Relaxed structures: BaAg2GaSn

In BaAg2GaSn, every Ga atom was replaced by Al, Zn or In. Each began in the structure of BaAg2GaSn, and the atoms and the lattice relaxed within its symmetry.

BaAg2GaSn (Imm2), relaxed in PBEsol:
{"group": "Imm2", "cell": {"a": 4.562, "b": 4.674, "c": 11.326}, "sites": [["Ag", "2a", 0, 0, 0.6154], ["Ag", "2b", 0, 0.5, 0.2693], ["Ba", "2a", 0, 0, 0.9998], ["Ga", "2a", 0, 0, 0.387], ["Sn", "2b", 0, 0.5, 0.7475]]}

BaAg2GaSn (Imm2), relaxed in r2SCAN+SOC:
{"group": "Imm2", "cell": {"a": 4.611, "b": 4.763, "c": 11.431}, "sites": [["Ag", "2a", 0, 0, 0.6153], ["Ag", "2b", 0, 0.5, 0.2717], ["Ba", "2a", 0, 0, 0.9999], ["Ga", "2a", 0, 0, 0.385], ["Sn", "2b", 0, 0.5, 0.7471]]}

BaAg2AlSn (Imm2), relaxed in PBEsol:
{"group": "Imm2", "cell": {"a": 4.635, "b": 4.705, "c": 11.199}, "sites": [["Ag", "2a", 0, 0, 0.615], ["Ag", "2b", 0, 0.5, 0.2705], ["Al", "2a", 0, 0, 0.3844], ["Ba", "2a", 0, 0, 0.0021], ["Sn", "2b", 0, 0.5, 0.7471]]}

BaAg2AlSn (Imm2), relaxed in r2SCAN+SOC:
{"group": "Imm2", "cell": {"a": 4.678, "b": 4.794, "c": 11.331}, "sites": [["Ag", "2a", 0, 0, 0.6138], ["Ag", "2b", 0, 0.5, 0.2734], ["Al", "2a", 0, 0, 0.382], ["Ba", "2a", 0, 0, 0.0027], ["Sn", "2b", 0, 0.5, 0.7471]]}

BaAg2InSn (Imm2), relaxed in r2SCAN:
{"group": "Imm2", "cell": {"a": 4.83, "b": 4.936, "c": 11.457}, "sites": [["Ag", "2a", 0, 0, 0.6277], ["Ag", "2b", 0, 0.5, 0.2652], ["Ba", "2a", 0, 0, 0], ["In", "2a", 0, 0, 0.3861], ["Sn", "2b", 0, 0.5, 0.74]]}

BaAg2InSn (Imm2), relaxed in PBEsol:
{"group": "Imm2", "cell": {"a": 4.774, "b": 4.836, "c": 11.35}, "sites": [["Ag", "2a", 0, 0, 0.6276], ["Ag", "2b", 0, 0.5, 0.2618], ["Ba", "2a", 0, 0, 0.0007], ["In", "2a", 0, 0, 0.388], ["Sn", "2b", 0, 0.5, 0.7409]]}

BaAg2InSn (Imm2), relaxed in r2SCAN+SOC:
{"group": "Imm2", "cell": {"a": 4.826, "b": 4.93, "c": 11.462}, "sites": [["Ag", "2a", 0, 0, 0.6276], ["Ag", "2b", 0, 0.5, 0.2649], ["Ba", "2a", 0, 0, 0.0002], ["In", "2a", 0, 0, 0.3862], ["Sn", "2b", 0, 0.5, 0.7402]]}
